Relaxed structures: CaZnIn5

In CaZnIn5, one Zn atom in 4 was replaced by Sn, Au or Hg. All runs used one cell of 28 atoms, in which the atoms and the lattice relaxed.

CaZnIn5 (P4/mmm), relaxed in r2SCAN+D3(BJ):
{"group": "P4/mmm", "cell": {"a": 4.783, "c": 7.431}, "sites": [["Ca", "1a", 0, 0, 0], ["In", "1c", 0.5, 0.5, 0], ["In", "4i", 0, 0.5, 0.2943], ["Zn", "1b", 0, 0, 0.5]]}

Sn substituting for Zn in CaZnIn5 (P4/mmm), 1 in 4, relaxed in r2SCAN:
{"group": "I4/mmm", "cell": {"a": 9.641, "c": 15.47}, "sites": [["Ca", "4d", 0, 0.5, 0.25], ["Ca", "4e", 0, 0, 0.2532], ["In", "8f", 0.25, 0.25, 0.25], ["In", "16n", 0, 0.2472, 0.1021], ["In", "16n", 0, 0.2625, 0.3937], ["Sn", "2b", 0, 0, 0.5], ["Zn", "2a", 0, 0, 0], ["Zn", "4c", 0, 0.5, 0]]}

Sn substituting for Zn in CaZnIn5 (P4/mmm), 1 in 4, relaxed in PBEsol:
{"group": "I4/mmm", "cell": {"a": 9.551, "c": 15.344}, "sites": [["Ca", "4d", 0, 0.5, 0.25], ["Ca", "4e", 0, 0, 0.253], ["In", "8f", 0.25, 0.25, 0.25], ["In", "16n", 0, 0.2474, 0.1026], ["In", "16n", 0, 0.2622, 0.3932], ["Sn", "2b", 0, 0, 0.5], ["Zn", "2a", 0, 0, 0], ["Zn", "4c", 0, 0.5, 0]]}

Sn substituting for Zn in CaZnIn5 (P4/mmm), 1 in 4, relaxed in r2SCAN+D3(BJ):
{"group": "I4/mmm", "cell": {"a": 9.556, "c": 15.381}, "sites": [["Ca", "4d", 0, 0.5, 0.25], ["Ca", "4e", 0, 0, 0.253], ["In", "8f", 0.25, 0.25, 0.25], ["In", "16n", 0, 0.2475, 0.1022], ["In", "16n", 0, 0.2624, 0.3935], ["Sn", "2b", 0, 0, 0.5], ["Zn", "2a", 0, 0, 0], ["Zn", "4c", 0, 0.5, 0]]}

Sn substituting for Zn in CaZnIn5 (P4/mmm), 1 in 4, relaxed in HSE06:
{"group": "I4/mmm", "cell": {"a": 9.704, "c": 15.553}, "sites": [["Ca", "4d", 0, 0.5, 0.25], ["Ca", "4e", 0, 0, 0.2525], ["In", "8f", 0.25, 0.25, 0.25], ["In", "16n", 0, 0.2476, 0.1024], ["In", "16n", 0, 0.2612, 0.3935], ["Sn", "2b", 0, 0, 0.5], ["Zn", "2a", 0, 0, 0], ["Zn", "4c", 0, 0.5, 0]]}

Au substituting for Zn in CaZnIn5 (P4/mmm), 1 in 4, relaxed in r2SCAN:
{"group": "I4/mmm", "cell": {"a": 9.653, "c": 14.936}, "sites": [["Au", "2b", 0, 0, 0.5], ["Ca", "4d", 0, 0.5, 0.25], ["Ca", "4e", 0, 0, 0.2499], ["In", "8f", 0.25, 0.25, 0.25], ["In", "16n", 0, 0.2493, 0.1025], ["In", "16n", 0, 0.2517, 0.3959], ["Zn", "2a", 0, 0, 0], ["Zn", "4c", 0, 0.5, 0]]}

Au substituting for Zn in CaZnIn5 (P4/mmm), 1 in 4, relaxed in PBEsol:
{"group": "I4/mmm", "cell": {"a": 9.552, "c": 14.847}, "sites": [["Au", "2b", 0, 0, 0.5], ["Ca", "4d", 0, 0.5, 0.25], ["Ca", "4e", 0, 0, 0.2501], ["In", "8f", 0.25, 0.25, 0.25], ["In", "16n", 0, 0.2493, 0.1026], ["In", "16n", 0, 0.2521, 0.3958], ["Zn", "2a", 0, 0, 0], ["Zn", "4c", 0, 0.5, 0]]}

Au substituting for Zn in CaZnIn5 (P4/mmm), 1 in 4, relaxed in r2SCAN+D3(BJ):
{"group": "I4/mmm", "cell": {"a": 9.576, "c": 14.827}, "sites": [["Au", "2b", 0, 0, 0.5], ["Ca", "4d", 0, 0.5, 0.25], ["Ca", "4e", 0, 0, 0.2501], ["In", "8f", 0.25, 0.25, 0.25], ["In", "16n", 0, 0.2493, 0.1027], ["In", "16n", 0, 0.252, 0.3957], ["Zn", "2a", 0, 0, 0], ["Zn", "4c", 0, 0.5, 0]]}

Au substituting for Zn in CaZnIn5 (P4/mmm), 1 in 4, relaxed in HSE06:
{"group": "I4/mmm", "cell": {"a": 9.721, "c": 14.991}, "sites": [["Au", "2b", 0, 0, 0.5], ["Ca", "4d", 0, 0.5, 0.25], ["Ca", "4e", 0, 0, 0.2498], ["In", "8f", 0.25, 0.25, 0.25], ["In", "16n", 0, 0.2493, 0.1028], ["In", "16n", 0, 0.2509, 0.3958], ["Zn", "2a", 0, 0, 0], ["Zn", "4c", 0, 0.5, 0]]}

Hg substituting for Zn in CaZnIn5 (P4/mmm), 1 in 4, relaxed in r2SCAN:
{"group": "I4/mmm", "cell": {"a": 9.725, "c": 14.993}, "sites": [["Ca", "4d", 0, 0.5, 0.25], ["Ca", "4e", 0, 0, 0.2521], ["Hg", "2b", 0, 0, 0.5], ["In", "8f", 0.25, 0.25, 0.25], ["In", "16n", 0, 0.2481, 0.1027], ["In", "16n", 0, 0.2576, 0.3948], ["Zn", "2a", 0, 0, 0], ["Zn", "4c", 0, 0.5, 0]]}

Hg substituting for Zn in CaZnIn5 (P4/mmm), 1 in 4, relaxed in PBEsol:
{"group": "I4/mmm", "cell": {"a": 9.625, "c": 14.891}, "sites": [["Ca", "4d", 0, 0.5, 0.25], ["Ca", "4e", 0, 0, 0.252], ["Hg", "2b", 0, 0, 0.5], ["In", "8f", 0.25, 0.25, 0.25], ["In", "16n", 0, 0.2481, 0.1028], ["In", "16n", 0, 0.2576, 0.3945], ["Zn", "2a", 0, 0, 0], ["Zn", "4c", 0, 0.5, 0]]}

Hg substituting for Zn in CaZnIn5 (P4/mmm), 1 in 4, relaxed in r2SCAN+D3(BJ):
{"group": "I4/mmm", "cell": {"a": 9.627, "c": 14.936}, "sites": [["Ca", "4d", 0, 0.5, 0.25], ["Ca", "4e", 0, 0, 0.2519], ["Hg", "2b", 0, 0, 0.5], ["In", "8f", 0.25, 0.25, 0.25], ["In", "16n", 0, 0.248, 0.1027], ["In", "16n", 0, 0.2575, 0.3945], ["Zn", "2a", 0, 0, 0], ["Zn", "4c", 0, 0.5, 0]]}

Hg substituting for Zn in CaZnIn5 (P4/mmm), 1 in 4, relaxed in HSE06:
{"group": "I4/mmm", "cell": {"a": 9.806, "c": 15.034}, "sites": [["Ca", "4d", 0, 0.5, 0.25], ["Ca", "4e", 0, 0, 0.2517], ["Hg", "2b", 0, 0, 0.5], ["In", "8f", 0.25, 0.25, 0.25], ["In", "16n", 0, 0.2483, 0.103], ["In", "16n", 0, 0.2568, 0.3946], ["Zn", "2a", 0, 0, 0], ["Zn", "4c", 0, 0.5, 0]]}
